Trigonal Sn2Cd3S2Te3 from first principles

This crystal was modelled from Sn2Ge3S2Te3 (Cm; itself made from GeTe by substitution) by replacing Ge by Cd.

The geometry is from PBEsol (our DFT code, 420 eV cutoff) under symmetry constraints. Values from the machine-learned potential PET-MAD-S 1.6 and r2SCAN (our DFT code) follow a separate relaxation.

Computing times, on virtual CPUs of a shared AMD EPYC server
Method | k-points | One run
PBEsol (our DFT code) | 10×10×2 | 2.1 min on 1 CPU
r2SCAN (our DFT code) | 10×10×2 | 2 min on 1 CPU
HSE06 (VASP) | 10×10×2 | not given
PET-MAD-S 1.6 | n/a | under 1 s on 1 CPU
One run is the wall time to compute the 10-atom cell from scratch, at fixed geometry with those k-points, plus any analysis of its bands, orbitals and charges, which differs between methods. HSE06 (VASP) takes its exact exchange from every second k-point along each axis.

A machine-learned potential finds that this structure, once disturbed, distorts and gains at least 26 meV per atom. The formation energy's elemental references include the S8 molecule. A review of the runs doubts the volume per atom, band gap and formation energy from r2SCAN (our DFT code) and PET-MAD-S 1.6, as the cell's symmetry or starting geometry may have kept it from a lower structure.

Formation energy (eV/atom): PBEsol gives −0.348, PET-MAD-S 1.6 gives −0.418, r2SCAN gives −0.414
Volume per atom (Å³): PBEsol gives 25.45, PET-MAD-S 1.6 gives 26.53, r2SCAN gives 26.48
Bulk modulus (GPa): PBEsol gives 59
Shear modulus (GPa): PBEsol gives 23
Debye temperature from elasticity (K): PBEsol gives 209

It has no band gap in PBEsol.

At 0 K, PBEsol finds no imaginary vibration at the zone centre, though r2SCAN finds it unstable, with imaginary vibration at the zone centre (down to 37i cm⁻¹).

The crystal is trigonal (R-3m). Its primitive cell in POSCAR format:
Sn2Cd3S2Te3
1.0
-3.6288 -2.0951 0.0233
-3.6288 2.0951 0.0233
2.3118 0 -16.7511
S Cd Sn Te
2 3 2 3
Direct
0.3187 0.3187 0.9142
0.1107 0.1107 0.29
0.0136 0.0136 0.9989
0.2147 0.2147 0.6021
0.4158 0.4158 0.2053
0.6215 0.6215 0.8226
0.8079 0.8079 0.3816
0.9158 0.9158 0.7053
0.5136 0.5136 0.4989
0.7147 0.7147 0.1021